Relaxed structures: NaOH

Biaxial strain was applied to NaOH in the (010) plane. Positive strain is tensile. The atoms and the rest of the lattice relaxed, so that the only stress is the imposed one.

NaOH (P21/m), +0.75% biaxial strain in the (010) plane, relaxed in PBEsol (VASP):
{"group": "P2_1/m", "cell": {"a": 3.432, "b": 3.363, "c": 5.697, "beta": 106.95}, "sites": [["H", "2e", 0.0293, 0.75, 0.579], ["Na", "2e", 0.3347, 0.75, 0.1809], ["O", "2e", 0.1407, 0.75, 0.7578]]}

NaOH (P21/m), +1.5% biaxial strain in the (010) plane, relaxed in PBEsol (VASP):
{"group": "P2_1/m", "cell": {"a": 3.458, "b": 3.354, "c": 5.74, "beta": 106.95}, "sites": [["H", "2e", 0.039, 0.75, 0.5814], ["Na", "2e", 0.3368, 0.75, 0.1798], ["O", "2e", 0.1359, 0.75, 0.7594]]}

NaOH (P21/m), +2.25% biaxial strain in the (010) plane, relaxed in PBEsol (VASP) (doubtful):
{"group": "P2_1/m", "cell": {"a": 3.483, "b": 3.347, "c": 5.782, "beta": 106.95}, "sites": [["H", "2e", 0.0417, 0.75, 0.5843], ["Na", "2e", 0.3365, 0.75, 0.1787], ["O", "2e", 0.1361, 0.75, 0.7609]]}

NaOH (P21/m), +2.25% biaxial strain in the (010) plane, other dimensions held, relaxed in PBEsol (VASP):
{"group": "P2_1/m", "cell": {"a": 3.483, "b": 3.371, "c": 5.782, "beta": 106.95}, "sites": [["H", "2e", 0.0413, 0.75, 0.5846], ["Na", "2e", 0.3363, 0.75, 0.1786], ["O", "2e", 0.1367, 0.75, 0.7612]]}
